Relaxed structures: BaMn2Sb2

In BaMn2Sb2, one Ba atom in 5 was replaced by K, Sr or La. All runs used one cell of 25 atoms, in which the atoms and the lattice relaxed.

K substituting for Ba in BaMn2Sb2 (I4/mmm), 1 in 5, spin-polarized, relaxed in PBEsol (VASP):
{"group": "I-4", "cell": {"a": 9.523, "c": 13.913}, "sites": [["Ba", "8g", 0.1049, 0.3016, 0.5001], ["K", "2a", 0, 0, 0], ["Mn", "2c", 0, 0.5, 0.25], ["Mn", "2d", 0, 0.5, 0.75], ["Mn", "8g", 0.0999, 0.7992, 0.2492], ["Mn", "8g", 0.1003, 0.7994, 0.7508], ["Sb", "4e", 0, 0, 0.3625], ["Sb", "8g", 0.1002, 0.3008, 0.8632], ["Sb", "8g", 0.1003, 0.3011, 0.1364]]}

Sr substituting for Ba in BaMn2Sb2 (I4/mmm), 1 in 5, spin-polarized, relaxed in PBEsol (VASP):
{"group": "I-4", "cell": {"a": 9.588, "c": 13.624}, "sites": [["Ba", "8g", 0.1012, 0.3001, 0.5], ["Mn", "2c", 0, 0.5, 0.25], ["Mn", "2d", 0, 0.5, 0.75], ["Mn", "8g", 0.1009, 0.7995, 0.7492], ["Mn", "8g", 0.1011, 0.7996, 0.2508], ["Sb", "4e", 0, 0, 0.364], ["Sb", "8g", 0.0984, 0.2981, 0.1355], ["Sb", "8g", 0.0985, 0.2982, 0.8646], ["Sr", "2a", 0, 0, 0]]}

La substituting for Ba in BaMn2Sb2 (I4/mmm), 1 in 5, spin-polarized, relaxed in PBEsol (VASP):
{"group": "I-4", "cell": {"a": 9.576, "c": 13.407}, "sites": [["Ba", "8g", 0.0989, 0.7001, 0.5], ["La", "2a", 0, 0, 0], ["Mn", "2c", 0, 0.5, 0.25], ["Mn", "2d", 0, 0.5, 0.75], ["Mn", "8g", 0.1021, 0.2008, 0.2531], ["Mn", "8g", 0.1022, 0.2007, 0.7468], ["Sb", "4e", 0, 0, 0.3657], ["Sb", "8g", 0.0961, 0.7061, 0.866], ["Sb", "8g", 0.0962, 0.706, 0.1339]]}
